Mo2Ti2AlN3 (P-3m1)

Mo2Ti2AlN3 was modelled from Zr2Ti2AlN3 (P-3m1; itself made from Ti4AlN3 by substitution) by replacing Zr by Mo.

Method
Structure relaxed by PBEsol in the program VASP. Relaxed separately: the machine-learned potential PET-OMat-S.

Computing times, on virtual CPUs of a shared server
Method | k-points | One run
PBEsol (VASP) | 11×11×1 | 3.6 min on 2 CPUs
LAK (VASP) | 11×11×1 | 30 min on 2 CPUs
PET-OMat-S | n/a | under 1 s on 1 CPU
One run is the wall time to compute the 16-atom cell from scratch, at fixed geometry with those k-points, plus any analysis of its bands, orbitals and charges, which differs between methods.

A machine-learned potential finds that this structure, once disturbed, distorts and gains at least 36 meV per atom. The density of states is a broadened average over interpolated bands, and can be 20% or more from the value at the Fermi level itself.

Properties
Property | PBEsol | PET-OMat-S
Formation energy (eV/atom) | −0.966 | −0.848
Volume per atom (Å³) | 11.11 | 11.47
Bulk modulus (GPa) | n/a | 213
Density of states within 0.4 eV of E_F (states/eV per atom) | 0.54 | n/a

It has no band gap in PBEsol, and the states at the Fermi level are mainly Mo d and Ti d.

Stability
At 0 K, PET-OMat-S finds it unstable, with imaginary vibration at the zone centre (down to 73i cm⁻¹).

Structure
The crystal is trigonal (P-3m1). Its primitive cell in extended XYZ format, in Å:
16
Lattice="1.4497 -2.5109 0 1.4497 2.5109 0 0 0 24.4286" pbc="T T T"
N 1.45 -0.837 2.822
N 1.45 0.837 14.703
N 0 0 12.214
N 1.45 -0.837 9.726
N 1.45 0.837 21.607
N 0 0 0
Al 1.45 -0.837 18.125
Al 1.45 0.837 6.304
Ti 1.45 0.837 10.952
Ti 1.45 -0.837 13.476
Ti 0 0 15.854
Ti 0 0 8.574
Mo 0 0 4.126
Mo 0 0 20.302
Mo 1.45 -0.837 23.028
Mo 1.45 0.837 1.4